CaFe2SiO6 (Cc)

The starting structure is that of CaAl2SiO6 (Cc), with Al replaced by Fe.

Method
VASP relaxed the atoms and the lattice in PBE+U, with PBE PAW potentials (O, Si, Ca_pv, Fe_pv), a 520 eV cutoff, Gaussian smearing of 0.05 eV, U = 5.3 eV on Fe d and 4×4×5 k-points along the computed cell's own vectors. r2SCAN was run once at that geometry, with no U, from the same starting spins. The spins are collinear and spin–orbit coupling is left out, so no moment has an orbital part. An atom's moment is the part within a sphere round it, so the atoms' moments needn't add up to the cell's. In a test, such moments on V to Ni lay typically 0.2 to 0.4 μB from measured ordered moments. In a test, a search of spin orders like the one below ended with antiparallel spins for three in four known antiferromagnets, and with parallel ones for seven in eight ferromagnets.

Computing times, on virtual CPUs of a shared server
Method | k-points | Work | Runs | Total CPU time
PBE+U (VASP) | 4×4×5 | 1 cell of 20 atoms, relaxed | 8 | 3.1 h
r2SCAN (VASP) | 4×4×5 | 1 cell of 20 atoms, fixed geometry | 1 | 58 min
A total includes any relaxation, mostly from another method's geometry, and further runs for band edges, spin states, other properties or references, whose cells and meshes can differ.

The PBE+U formation energy is against the pure elements, each relaxed by the same method but with no U on Fe. It includes the fitted corrections of Wang et al. (2021) that the Materials Project uses: −0.687 eV for each O and −2.256 eV for each Fe. In a test on known compounds, such values lay typically 0.05 eV per atom from measured enthalpies, and over 0.18 in one case of ten. It doesn't show whether the crystal is stable against other compounds.

Structure
The crystal is monoclinic (Cc). Its 20-atom cell in JSON:
{"lattice_angstrom": [[5.1297, -4.4613, -0.0145], [5.1297, 4.4613, -0.0145], [-1.5623, 0.0, 5.2288]], "species": ["O", "O", "O", "O", "O", "O", "O", "O", "O", "O", "O", "O", "Si", "Si", "Ca", "Ca", "Fe", "Fe", "Fe", "Fe"], "fractional": [[0.1719, 0.0166, 0.1374], [0.645, 0.0873, 0.3387], [0.405, 0.3474, 0.9723], [0.9802, 0.7818, 0.3677], [0.8821, 0.3819, 0.2024], [0.6644, 0.6565, 0.496], [0.7818, 0.9802, 0.8677], [0.3819, 0.8821, 0.7024], [0.6565, 0.6644, 0.996], [0.0166, 0.1719, 0.6374], [0.0873, 0.645, 0.8387], [0.3474, 0.405, 0.4723], [0.8078, 0.621, 0.2728], [0.621, 0.8078, 0.7728], [0.3006, 0.679, 0.2478], [0.679, 0.3006, 0.7478], [0.3876, 0.1879, 0.2021], [0.1879, 0.3876, 0.7021], [0.9054, 0.0903, 0.2628], [0.0903, 0.9054, 0.7628]]}

Spin moments in μB, in the same order of atoms:
PBE+U: 0.11 0.01 −0.01 0.01 −0.07 0.00 −0.01 0.07 0.00 −0.11 −0.01 0.01 0.00 0.00 0.00 0.00 4.13 −4.13 −4.28 4.28
r2SCAN: 0.14 0.01 −0.01 0.01 −0.09 0.00 −0.01 0.09 0.00 −0.14 −0.01 0.01 −0.01 0.01 0.00 0.00 3.85 −3.85 −4.08 4.08

Results
Property | Method and value
Net spin moment of the 20-atom cell | PBE+U gives 0.00 μB, r2SCAN gives 0.00 μB
Formation energy | PBE+U gives −2.527 eV/atom
Volume | PBE+U gives 11.96 Å³ per atom

In PBE+U the state given has antiparallel spins that cancel, and a gap at the computed k-points. Its spins started with sizes of 5 μB on Fe. The crystal was first relaxed from a start with parallel spins, and two other patterns of signs were then tried at that geometry. The lower lay 167 meV per atom of Fe below the first state, so it was relaxed in its turn and is the one given. The first had parallel spins, with a net moment of 20.00 μB for this cell. An order that wasn't tried may lie lower. The relaxation kept the symmetry of the atoms and their starting spins. Any distortions of under 0.02 Å were then averaged out.